Computed properties of BaPbSn2O6 (P42/mcm)

This crystal was built from BaSrHf2O6 (I-42m; itself made from SrHfO3 by substitution) by replacing Sr by Pb, then replacing Hf by Sn, then rearranging the Pb and Ba atoms into a pattern of space group P42/mcm.

PBE: plane-wave DFT (VASP), gave the structure
HSE06@PBE: hybrid DFT (GPAW), at the PBE geometry
SevenNet-0: machine-learned potential, relaxed for itself

Computing times, on virtual CPUs of a shared server
Method | k-points | One run
PBE (VASP) | 4×4×3 | not given
HSE06@PBE (GPAW) | 2×2×2 | 3.6 min on 6 CPUs
SevenNet-0 | n/a | under 1 s on 1 CPU
One run is the wall time to compute the 20-atom cell from scratch, at fixed geometry with those k-points, plus any analysis of its bands, orbitals and charges, which differs between methods.

A machine-learned potential finds that this structure, once disturbed, distorts and gains at least 6 meV per atom. Spin-orbit coupling is left out of the properties listed below, though the crystal holds Pb.

Band gap (eV): PBE gives 1.19, HSE06@PBE gives 2.25
Formation energy (eV/atom): PBE gives −1.768, SevenNet-0 gives −1.818
Volume per atom (Å³): PBE gives 14.37, SevenNet-0 gives 14.37
Harmonic-mean electron mass (m_e): PBE gives 0.488
Harmonic-mean hole mass (m_e): PBE gives 1.45

In PBE the gap is indirect; the valence edge is mainly O p; the conduction edge is mainly Sn s and O p.

At 0 K, SevenNet-0 finds it unstable, with imaginary vibration at the zone centre (down to 91i cm⁻¹). In PBE another ordering, of space group I-42m, lies 6 meV/atom lower.

data_BaPbSn2O6
_symmetry_space_group_name_H-M 'P42/mcm'
_symmetry_Int_Tables_number 132
_cell_length_a 5.846
_cell_length_b 5.846
_cell_length_c 8.41
_cell_angle_alpha 90
_cell_angle_beta 90
_cell_angle_gamma 90
loop_
_atom_site_label
_atom_site_fract_x
_atom_site_fract_y
_atom_site_fract_z
O1 0.2102 0.2102 0
O2 0.286 0.714 0
O3 0 0.5 0.25
Pb1 0 0 0.25
Ba1 0.5 0.5 0.25
Sn1 0 0.5 0